Relaxed structures: SnSe2O6

In SnSe2O6, one Sn atom in 4 was replaced by Al or Ge. All runs used one cell of 36 atoms, in which the atoms and the lattice relaxed.

SnSe2O6 (Pa-3), relaxed in r2SCAN (VASP):
{"group": "Pa-3", "cell": {"a": 8.232}, "sites": [["O", "24d", 0.0328, 0.745, 0.4661], ["Se", "8c", 0.1665, 0.6665, 0.8335], ["Sn", "4a", 0, 0, 0]]}

SnSe2O6 (Pa-3), relaxed in PBEsol (VASP):
{"group": "Pa-3", "cell": {"a": 8.245}, "sites": [["O", "24d", 0.0316, 0.5322, 0.7458], ["Se", "8c", 0.1662, 0.6662, 0.8338], ["Sn", "4a", 0, 0, 0]]}

SnSe2O6 (Pa-3), relaxed in LDA (CP2K):
{"group": "Pa-3", "cell": {"a": 8.087}, "sites": [["O", "24d", 0.0219, 0.5266, 0.749], ["Se", "8c", 0.1617, 0.6617, 0.8383], ["Sn", "4a", 0, 0, 0]]}

Al substituting for Sn in SnSe2O6 (Pa-3), 1 in 4, spin-polarized, relaxed in r2SCAN (VASP):
36
Lattice="8.1212 -0.029 0.0047 -0.0296 8.134 -0.0118 0.0046 -0.0116 8.1565" pbc="T T T"
O 7.677 1.97 0.16
O 5.91 3.866 0.246
O 6.087 7.643 0.169
O 4.185 5.901 0.337
Se 6.618 2.733 1.279
Se 5.334 6.64 1.343
O 3.808 3.712 1.833
O 4.3 7.827 2.046
O 0.234 7.961 2
O 7.764 3.744 2.058
Se 2.701 2.721 2.633
Se 1.276 6.789 2.697
O 2 3.895 3.677
O 0.12 6.072 3.738
O 3.757 1.996 3.777
O 2.022 7.804 3.853
Sn -0.012 4.06 4.065
Sn 4.034 8.113 4.061
O 6.075 0.287 4.281
O 7.977 2.019 4.397
O 4.34 6.096 4.358
O 6.098 4.196 4.458
Se 6.821 1.302 5.438
Se 5.396 5.37 5.501
O 7.863 0.13 6.135
O 3.797 0.265 6.089
O 0.333 4.347 6.076
O 4.289 4.38 6.302
Se 2.763 1.451 6.791
Se 1.479 5.358 6.856
O 3.912 2.19 7.797
O 2.188 4.225 7.888
O 2.01 0.449 7.966
O 0.42 6.121 7.974
Al 4.051 4.04 8.146
Sn -0.025 8.121 8.137

Al substituting for Sn in SnSe2O6 (Pa-3), 1 in 4, spin-polarized, relaxed in PBEsol (VASP):
36
Lattice="8.0441 -0.0583 -0.0402 -0.0586 8.1713 0.013 -0.0405 0.013 8.1978" pbc="T T T"
O 7.494 1.926 0.02
O 5.991 7.589 0.217
O 5.857 3.937 0.28
O 4.025 5.893 0.409
Se 6.468 2.653 1.222
Se 5.194 6.631 1.409
O 3.767 3.613 1.817
O 0.338 8.12 2.021
O 7.706 3.494 2.08
O 4.154 7.871 2.06
Se 2.556 2.74 2.624
Se 1.234 6.785 2.675
O 7.951 6.01 3.485
O 1.954 4.023 3.637
O 3.513 1.971 3.839
O 1.948 7.615 4.01
O 5.998 0.508 4.145
Sn -0.049 4.091 4.098
Sn 3.944 8.148 4.084
O 4.433 6.152 4.316
O 5.992 4.101 4.518
O -0.005 2.114 4.671
Se 6.712 1.339 5.48
Se 5.39 5.384 5.531
O 7.608 0.004 6.134
O 3.792 0.253 6.096
O 0.24 4.63 6.076
O 4.179 4.511 6.338
Se 2.753 1.493 6.747
Se 1.479 5.471 6.934
O 3.921 2.23 7.746
O 1.956 0.535 7.939
O 2.089 4.187 7.876
O 0.452 6.198 8.135
Al 3.953 4.068 8.177
Sn -0.098 8.183 8.203

Ge substituting for Sn in SnSe2O6 (Pa-3), 1 in 4, relaxed in r2SCAN (VASP) (doubtful):
{"group": "R-3", "cell": {"a": 11.474, "c": 14.111}, "sites": [["Ge", "3a", 0, 0, 0], ["O", "18f", 0.0004, 0.7062, 0.7458], ["O", "18f", 0.0261, 0.7791, 0.2276], ["O", "18f", 0.0515, 0.1538, 0.9237], ["O", "18f", 0.0567, 0.1486, 0.3957], ["Se", "6c", 0, 0, 0.3355], ["Se", "18f", 0.0595, 0.793, 0.1083], ["Sn", "9e", 0, 0.5, 0]]}

Ge substituting for Sn in SnSe2O6 (Pa-3), 1 in 4, relaxed in PBEsol (VASP):
{"group": "R-3", "cell": {"a": 11.41, "c": 14.254}, "sites": [["Ge", "3a", 0, 0, 0], ["O", "18f", 0.0085, 0.3059, 0.2475], ["O", "18f", 0.0244, 0.7866, 0.2297], ["O", "18f", 0.0385, 0.147, 0.3919], ["O", "18f", 0.0546, 0.1565, 0.925], ["Se", "6c", 0, 0, 0.3316], ["Se", "18f", 0.0642, 0.7999, 0.1113], ["Sn", "9e", 0, 0.5, 0]]}

Ge substituting for Sn in SnSe2O6 (Pa-3), 1 in 4, relaxed in LDA (CP2K):
{"group": "R-3", "cell": {"a": 11.159, "c": 14.091}, "sites": [["Ge", "3a", 0, 0, 0], ["O", "18f", 0.0131, 0.3067, 0.2418], ["O", "18f", 0.0188, 0.7886, 0.2336], ["O", "18f", 0.031, 0.1483, 0.3933], ["O", "18f", 0.0615, 0.1593, 0.9256], ["Se", "6c", 0, 0, 0.332], ["Se", "18f", 0.0633, 0.8012, 0.1139], ["Sn", "9e", 0, 0.5, 0]]}
